Crystal record: SbTaF8 (Cmmm)

The starting structure is that of VF4 (C2/m), with V replaced by equal parts of Sb and Ta in one ordered arrangement.

How was it computed?
The geometry is from PBE+D3(BJ) (VASP, 520 eV cutoff) under symmetry constraints. Single-point runs followed with the hybrid HSE06@PBE (GPAW). Values from the machine-learned potential PET-MAD-S 1.6+D3(BJ) follow a separate relaxation.

Computing times, on virtual CPUs of a shared server
Method | k-points | One run
PBE+D3(BJ) (VASP) | 6×6×4 | not given
r2SCAN+rVV10 (VASP) | 6×6×4 | not given
HSE06@PBE (GPAW) | 4×4×2 | 6.3 min on 2 CPUs
PET-MAD-S 1.6+D3(BJ) | n/a | under 1 s on 1 CPU
One run is the wall time to compute the 10-atom cell from scratch, at fixed geometry with those k-points, plus any analysis of its bands, orbitals and charges, which differs between methods.

A machine-learned potential finds that this structure, once disturbed, distorts and gains at least 118 meV per atom.

Where are the atoms?
The crystal is orthorhombic (Cmmm). Its primitive cell in POSCAR format:
SbTaF8
1.0
2.8144 -3.6338 0.0132
2.8144 3.6338 0.0132
-0.0337 0 7.1655
F Sb Ta
8 1 1
Direct
0.7399 0.2601 0
0.2244 0.2244 0.208
0.7756 0.7756 0.208
0.2601 0.7399 0
0.7171 0.2829 0.5
0.2244 0.2244 0.792
0.7756 0.7756 0.792
0.2829 0.7171 0.5
0 0 0.5
0 0 0

What is known of its stability?
At 0 K, PET-MAD-S 1.6+D3(BJ) finds it unstable, with imaginary vibration at the zone centre (down to 164i cm⁻¹).

What does the calculation predict?
Property | Method and value
Band gap (eV) | PBE+D3(BJ) gives 2.44, HSE06@PBE gives 4.07
Formation energy (eV/atom) | PBE+D3(BJ) gives −2.674, PET-MAD-S 1.6+D3(BJ) gives −2.903
Volume per atom (Å³) | PBE+D3(BJ) gives 14.66, PET-MAD-S 1.6+D3(BJ) gives 13.50
Bulk modulus (GPa) | PET-MAD-S 1.6+D3(BJ) gives 33

In PBE+D3(BJ) the gap is nearly direct; the valence edge is mainly F p and Sb s; the conduction edge is mainly Ta d.